Relaxed structures: Ba2Ti2N3F3

Biaxial strain was applied to Ba2Ti2N3F3 in the (010) plane. Positive strain is tensile. Indices refer to the conventional cell of the ordered crystal (Cm). On the tetragonal axes of the simpler crystal in which N and F aren't told apart, (010) is of the type {110}. The atoms and the rest of the lattice relaxed, so that the only stress is the imposed one.

Ba2Ti2N3F3 (Cm), +0.8% biaxial strain in the (010) plane, relaxed in PBE (Quantum ESPRESSO):
{"group": "Cm", "cell": {"a": 5.849, "b": 5.795, "c": 9.037, "beta": 90.42}, "sites": [["Ba", "2a", 0.0022, 0, 0.4707], ["Ba", "2a", 0.0047, 0, 0.0509], ["F", "2a", 0.0067, 0.5, 0.9492], ["F", "4b", 0.2554, 0.2507, 0.7416], ["N", "2a", 0.0004, 0.5, 0.517], ["N", "4b", 0.2701, 0.2459, 0.2523], ["Ti", "2a", 0.0047, 0.5, 0.7115], ["Ti", "2a", 0.4879, 0, 0.2841]]}

Ba2Ti2N3F3 (Cm), +1.6% biaxial strain in the (010) plane, relaxed in PBE (Quantum ESPRESSO):
{"group": "Cm", "cell": {"a": 5.895, "b": 5.778, "c": 9.108, "beta": 90.42}, "sites": [["Ba", "2a", 0.0021, 0, 0.4711], ["Ba", "2a", 0.0054, 0, 0.0538], ["F", "2a", 0.0067, 0.5, 0.9463], ["F", "4b", 0.2551, 0.2507, 0.7394], ["N", "2a", 0.4999, 0, 0.5173], ["N", "4b", 0.2712, 0.2457, 0.2536], ["Ti", "2a", 0.0045, 0.5, 0.7105], ["Ti", "2a", 0.4867, 0, 0.2861]]}

Ba2Ti2N3F3 (Cm), +2.4% biaxial strain in the (010) plane, relaxed in PBE (Quantum ESPRESSO):
{"group": "Cm", "cell": {"a": 5.942, "b": 5.763, "c": 9.18, "beta": 90.42}, "sites": [["Ba", "2a", 0.002, 0, 0.4717], ["Ba", "2a", 0.0064, 0, 0.0568], ["F", "2a", 0.0064, 0.5, 0.9433], ["F", "4b", 0.2547, 0.2507, 0.7371], ["N", "2a", 0.4992, 0, 0.5175], ["N", "4b", 0.2724, 0.2455, 0.255], ["Ti", "2a", 0.0041, 0.5, 0.7095], ["Ti", "2a", 0.4856, 0, 0.2882]]}

Ba2Ti2N3F3 (Cm), +2.4% biaxial strain in the (010) plane, other dimensions held, relaxed in PBE (Quantum ESPRESSO):
{"group": "Cm", "cell": {"a": 5.942, "b": 5.812, "c": 9.18, "beta": 90.42}, "sites": [["Ba", "2a", 0.0014, 0, 0.4716], ["Ba", "2a", 0.0062, 0, 0.0578], ["F", "2a", 0.0064, 0.5, 0.9429], ["F", "4b", 0.2546, 0.2508, 0.7363], ["N", "2a", 0.4989, 0, 0.5176], ["N", "4b", 0.2736, 0.2446, 0.2554], ["Ti", "2a", 0.004, 0.5, 0.7094], ["Ti", "2a", 0.4844, 0, 0.2885]]}
